Relaxed structures: TlMnOSe

In TlMnOSe, every Tl atom was replaced by K, In or Cs. Each began in the structure of TlMnOSe, and the atoms and the lattice relaxed within its symmetry.

TlMnOSe (P4/nmm), spin-polarized, unstable to distortion according to a learned potential, relaxed in PBEsol (VASP):
{"group": "P4/nmm", "origin": 2, "cell": {"a": 4.076, "c": 9.955}, "sites": [["Mn", "2c", 0.25, 0.25, 0.532], ["O", "2b", 0.25, 0.75, 0.5], ["Se", "2c", 0.25, 0.25, 0.768], ["Tl", "2a", 0.25, 0.75, 0]]}

TlMnOSe (P4/nmm), spin-polarized, unstable to distortion according to a learned potential, relaxed in BEEF-vdW (VASP):
{"group": "P4/nmm", "origin": 2, "cell": {"a": 4.231, "c": 10.243}, "sites": [["Mn", "2c", 0.25, 0.25, 0.5355], ["O", "2b", 0.25, 0.75, 0.5], ["Se", "2c", 0.25, 0.25, 0.7748], ["Tl", "2a", 0.25, 0.75, 0]]}

KMnOSe (P4/nmm), spin-polarized, not the ground state, unstable to distortion according to a learned potential, relaxed in PBEsol (VASP):
{"group": "P4/nmm", "origin": 2, "cell": {"a": 4.061, "c": 10.172}, "sites": [["K", "2a", 0.25, 0.75, 0], ["Mn", "2c", 0.25, 0.25, 0.545], ["O", "2b", 0.25, 0.75, 0.5], ["Se", "2c", 0.25, 0.25, 0.7787]]}

KMnOSe (P4/nmm), spin-polarized, not the ground state, unstable to distortion according to a learned potential, relaxed in BEEF-vdW (VASP):
{"group": "P4/nmm", "origin": 2, "cell": {"a": 4.187, "c": 10.496}, "sites": [["K", "2a", 0.25, 0.75, 0], ["Mn", "2c", 0.25, 0.25, 0.5452], ["O", "2b", 0.25, 0.75, 0.5], ["Se", "2c", 0.25, 0.25, 0.7816]]}

InMnOSe (P4/nmm), spin-polarized, unstable to distortion according to a learned potential, relaxed in PBEsol (VASP):
{"group": "P4/nmm", "origin": 2, "cell": {"a": 4.006, "c": 9.914}, "sites": [["In", "2a", 0.25, 0.75, 0], ["Mn", "2c", 0.25, 0.25, 0.5344], ["O", "2b", 0.25, 0.75, 0.5], ["Se", "2c", 0.25, 0.25, 0.774]]}

InMnOSe (P4/nmm), spin-polarized, unstable to distortion according to a learned potential, relaxed in BEEF-vdW (VASP):
{"group": "P4/nmm", "origin": 2, "cell": {"a": 4.117, "c": 10.354}, "sites": [["In", "2a", 0.25, 0.75, 0], ["Mn", "2c", 0.25, 0.25, 0.542], ["O", "2b", 0.25, 0.75, 0.5], ["Se", "2c", 0.25, 0.25, 0.7809]]}

CsMnOSe (P4/nmm), spin-polarized, not the ground state, unstable to distortion according to a learned potential, relaxed in PBEsol (VASP):
{"group": "P4/nmm", "origin": 2, "cell": {"a": 4.35, "c": 10.136}, "sites": [["Cs", "2a", 0.25, 0.75, 0], ["Mn", "2c", 0.25, 0.25, 0.5265], ["O", "2b", 0.25, 0.75, 0.5], ["Se", "2c", 0.25, 0.25, 0.7586]]}

CsMnOSe (P4/nmm), spin-polarized, not the ground state, unstable to distortion according to a learned potential, relaxed in BEEF-vdW (VASP):
{"group": "P4/nmm", "origin": 2, "cell": {"a": 4.498, "c": 10.56}, "sites": [["Cs", "2a", 0.25, 0.75, 0], ["Mn", "2c", 0.25, 0.25, 0.5317], ["O", "2b", 0.25, 0.75, 0.5], ["Se", "2c", 0.25, 0.25, 0.7629]]}

CsMnOSe (P4/nmm), held on the lattice of TlMnOSe, spin-polarized, relaxed in r2SCAN (VASP):
{"group": "P4/nmm", "origin": 2, "cell": {"a": 4.164, "c": 10.106}, "sites": [["Cs", "2a", 0.25, 0.75, 0], ["Mn", "2c", 0.25, 0.25, 0.5182], ["O", "2b", 0.25, 0.75, 0.5], ["Se", "2c", 0.25, 0.25, 0.756]]}

CsMnOSe (P4/nmm), held on the lattice of TlMnOSe, spin-polarized, relaxed in PBEsol (VASP):
{"group": "P4/nmm", "origin": 2, "cell": {"a": 4.077, "c": 9.954}, "sites": [["Cs", "2a", 0.25, 0.75, 0], ["Mn", "2c", 0.25, 0.25, 0.5211], ["O", "2b", 0.25, 0.75, 0.5], ["Se", "2c", 0.25, 0.25, 0.752]]}

CsMnOSe (P4/nmm), held on the lattice of TlMnOSe, spin-polarized, relaxed in BEEF-vdW (VASP):
{"group": "P4/nmm", "origin": 2, "cell": {"a": 4.231, "c": 10.25}, "sites": [["Cs", "2a", 0.25, 0.75, 0], ["Mn", "2c", 0.25, 0.25, 0.5266], ["O", "2b", 0.25, 0.75, 0.5], ["Se", "2c", 0.25, 0.25, 0.758]]}
